Relaxed structures: RuIrCu2Al5

In RuIrCu2Al5, every Cu atom was replaced by Ni or Ag. Each began in the structure of RuIrCu2Al5, and the atoms and the lattice relaxed within its symmetry.

RuIrCu2Al5 (Pmm2), spin-polarized, unstable to distortion according to a learned potential, relaxed in PBEsol (VASP):
{"group": "Pmm2", "cell": {"a": 4.146, "b": 4.235, "c": 8.272}, "sites": [["Al", "1b", 0, 0.5, 0.4849], ["Al", "1b", 0, 0.5, 0.8373], ["Al", "1c", 0.5, 0, 0.1721], ["Al", "1c", 0.5, 0, 0.5024], ["Al", "1c", 0.5, 0, 0.8314], ["Cu", "1a", 0, 0, 0.3474], ["Cu", "1a", 0, 0, 0.6615], ["Ir", "1a", 0, 0, 0.9899], ["Ru", "1b", 0, 0.5, 0.1731]]}

RuIrAg2Al5 (Pmm2), held on the lattice of RuIrCu2Al5, relaxed in PBEsol (VASP):
{"group": "Pmm2", "cell": {"a": 4.146, "b": 4.235, "c": 8.272}, "sites": [["Ag", "1a", 0, 0, 0.3408], ["Ag", "1a", 0, 0, 0.6665], ["Al", "1b", 0, 0.5, 0.4843], ["Al", "1b", 0, 0.5, 0.8461], ["Al", "1c", 0.5, 0, 0.1645], ["Al", "1c", 0.5, 0, 0.5026], ["Al", "1c", 0.5, 0, 0.8414], ["Ir", "1a", 0, 0, 0.994], ["Ru", "1b", 0, 0.5, 0.1597]]}
